Relaxed structures: Al4PAs2Sb

Films of Al4PAs2Sb with (010) faces were cut to different thicknesses. Each has the bulk's composition, and bare surfaces. Indices refer to the conventional cell of the ordered crystal (Cm). The in-plane lattice was held at the bulk's, and all atoms relaxed.

The (010) surface of Al4PAs2Sb (Cm), 4.1 Å film, relaxed in PBEsol (GPAW):
16
Lattice="7.0392 0.0014 0 -2.3486 13.2708 0 0 0 15.031" pbc="T T F"
Sb -1.385 9.015 5.961
As 3.33 2.326 6.336
As 1.003 5.609 6.266
P 3.294 12.351 6.511
Al -0.983 6.696 7.175
Al 3.642 10.162 7.244
Al 1.419 3.458 7.342
Al 3.749 0.153 7.38
Al 2.575 6.788 7.651
Al 0.244 10.094 7.689
Al 4.817 3.526 7.787
Al 0.192 0.06 7.856
P 4.469 5.716 8.52
As 2.156 8.962 8.695
As -0.171 12.244 8.765
Sb -0.21 2.38 9.07

The (010) surface of Al4PAs2Sb (Cm), 6.1 Å film, relaxed in PBEsol (GPAW):
24
Lattice="7.0392 0.0014 0 -2.3486 13.2708 0 0 0 17.0621" pbc="T T F"
Sb -1.178 9.141 6.091
As 3.625 2.501 6.273
As 1.254 5.852 6.317
P 3.403 12.418 6.412
Al 1.493 3.493 6.852
Al 3.563 10.148 6.903
Al 3.709 0.151 6.962
Al -0.973 6.649 6.951
Sb -0.17 2.34 8.531
Al 4.394 3.275 8.531
P 4.541 5.695 8.531
Al 2.234 6.483 8.531
As 2.15 8.986 8.531
Al -0.198 9.817 8.531
As -0.216 12.321 8.531
Al 4.376 12.958 8.531
Al 3.709 0.151 10.1
Al -0.973 6.649 10.111
Al 1.493 3.493 10.21
Al 3.563 10.148 10.159
As 1.254 5.852 10.745
P 3.403 12.418 10.65
As 3.625 2.501 10.789
Sb -1.178 9.141 10.971

The (010) surface of Al4PAs2Sb (Cm), 8.1 Å film, relaxed in PBEsol (GPAW):
32
Lattice="7.0392 0.0014 0 -2.3486 13.2708 0 0 0 19.0931" pbc="T T F"
Sb -1.189 9.109 5.972
As 3.604 2.514 6.221
As 1.218 5.851 6.341
P 3.447 12.425 6.475
Al 1.521 3.514 6.962
Al 3.681 10.172 7.039
Al 3.796 0.228 7.084
Al -0.951 6.714 7.086
Al -0.054 9.902 8.258
Al 4.447 3.325 8.391
Al 2.272 6.535 8.459
Al 4.511 13.023 8.489
Sb -0.132 2.394 8.637
P 4.544 5.712 8.575
As 2.228 9.032 8.619
As -0.111 12.362 8.567
As 3.402 2.397 10.474
As 1.063 5.726 10.526
Sb -1.307 9.029 10.456
P 3.37 12.348 10.519
Al 5.685 6.388 10.605
Al 1.098 13.17 10.634
Al 3.273 9.961 10.702
Al 1.12 3.266 10.836
Al 0.224 0.079 12.007
Al 2.621 6.863 12.009
Al 4.855 3.537 12.054
Al 0.346 10.15 12.131
P 4.622 5.789 12.618
As 0.044 12.486 12.752
As 2.429 9.149 12.872
Sb -0.014 2.474 13.121

The (010) surface of Al4PAs2Sb (Cm), 10.2 Å film, relaxed in PBEsol (GPAW):
40
Lattice="7.0392 0.0014 0 -2.3486 13.2708 0 0 0 21.1241" pbc="T T F"
Sb -1.159 9.127 6.014
As 3.672 2.542 6.262
As 1.257 5.891 6.355
P 3.465 12.452 6.495
Al 1.566 3.543 6.889
Al 3.684 10.195 6.998
Al 3.807 0.242 7.082
Al -0.922 6.721 7.093
Al -0.066 9.901 8.332
Sb -0.106 2.389 8.481
Al 4.489 3.335 8.458
Al 2.3 6.559 8.489
As 2.226 9.037 8.539
As -0.122 12.369 8.545
Al 4.507 13.029 8.536
P 4.566 5.723 8.587
As 3.504 2.427 10.562
Al 1.22 3.325 10.562
As 1.144 5.79 10.562
Al 5.744 6.414 10.562
Sb -1.272 9.076 10.562
Al 3.275 9.978 10.562
P 3.378 12.363 10.562
Al 1.104 13.185 10.562
P 4.566 5.723 12.537
Sb -0.106 2.389 12.643
Al 2.3 6.559 12.635
As 2.226 9.037 12.585
As -0.122 12.369 12.58
Al 4.507 13.029 12.588
Al 4.489 3.335 12.666
Al -0.066 9.901 12.792
Al 3.807 0.242 14.042
Al -0.922 6.721 14.031
Al 3.684 10.195 14.126
Al 1.566 3.543 14.235
P 3.465 12.452 14.629
As 1.257 5.891 14.769
As 3.672 2.542 14.862
Sb -1.159 9.127 15.11
